Computed properties of ScTiGe (P4/nmm)

This crystal was built from ScTiSi (P4/nmm) by replacing Si by Ge.

How was it computed?
Structure relaxed by r2SCAN in the program VASP. Also run on that structure: PBEsol+SOC (VASP). Relaxed separately: PBEsol (VASP) and the machine-learned potential PET-OMat-S.

Computing times, on virtual CPUs of a shared Intel Xeon server
Method | k-points | One run
r2SCAN (VASP) | 9×9×5 | not given
PBEsol (VASP) | 9×9×5 | not given
PBEsol+SOC (VASP) | 9×9×5 | not given
rSCAN (VASP) | 9×9×5 | not given
PET-OMat-S | n/a | under 1 s on 1 CPU
PBEsol+DMFT (w2dynamics) | 10×10×6 | 7.9 min on 8 CPUs
One run is the wall time to compute the 6-atom cell from scratch, at fixed geometry with those k-points, plus any analysis of its bands, orbitals and charges, which differs between methods. DMFT's k-points and times are for primitive cells, which can have fewer atoms, and one run covers its bands and all the iterations of its loop.

Optical values are for the mean permittivity over polarisations, from direct transitions, broadened by 0.1 eV or more, and lack excitons, local fields and phonons. They have a k-mesh of their own (16×16×8), which can leave them a few per cent off. Free electrons have Gaussian fillings of 0.2 eV here, and an assumed damping of 0.1 eV. In tests on known metals, the reflectance of orange or red light was typically 5 points off, but up to 30 in coloured ones such as copper and gold. In tests on known crystals, the index and extinction at 193 nm were typically 0.1 off, and at times 0.6. The density of states is a broadened average over interpolated bands, and can be 20% or more from the value at the Fermi level itself.

Where are the atoms?
The crystal is tetragonal (P4/nmm). Its primitive cell in POSCAR format:
ScTiGe
1.0
3.9054 0 0
0 3.9054 0
0 0 7.3013
Ge Sc Ti
2 2 2
Direct
0.5 0 0.7371
0 0.5 0.2629
0.5 0 0.343
0 0.5 0.657
0 0 0
0.5 0.5 0

What does the calculation predict?
Property | Method and value
Formation energy (eV/atom) | r2SCAN gives −0.801, PBEsol gives −0.772, PET-OMat-S gives −0.721
Volume per atom (Å³) | r2SCAN gives 18.56, PBEsol gives 17.99, PET-OMat-S gives 18.65
Reflectance at 589 nm (%) | r2SCAN gives 50.2, PBEsol gives 55.0
Refractive index at 589 nm | r2SCAN gives 3.74, PBEsol gives 3.50
Extinction coefficient at 193 nm | r2SCAN gives 2.35, PBEsol gives 2.35
Bulk modulus (GPa) | PET-OMat-S gives 94
Density of states within 0.4 eV of E_F (states/eV per atom) | r2SCAN gives 0.78, PBEsol gives 0.89, PBEsol+SOC gives 0.91

It has no band gap in r2SCAN, and the states at the Fermi level are mainly Ti d and Sc d. Dynamical mean-field theory (PBEsol+DMFT in w2dynamics; U = 3.7 eV and J = 0.57 eV on Ti d) describes the paramagnet at 600 K. Such results depend on U and J. The paramagnet is a Fermi liquid. It has a mass enhancement of 1.2 and no large unscreened d moment.

What is known of its stability?
At 0 K, PET-OMat-S finds no imaginary vibration in a supercell of 24 atoms.